Relaxed structures: Ni2In3

In Ni2In3, every In atom was replaced by Al, Ag or Bi. Each began in the structure of Ni2In3, and the atoms and the lattice relaxed within its symmetry.

Ni2Bi3 (P-3m1), held on the lattice of Ni2In3, relaxed in PBE (VASP):
{"group": "P-3m1", "cell": {"a": 4.438, "c": 5.36}, "sites": [["Bi", "1a", 0, 0, 0], ["Bi", "2d", "1/3", "2/3", 0.6613], ["Ni", "2d", "1/3", "2/3", 0.1706]]}
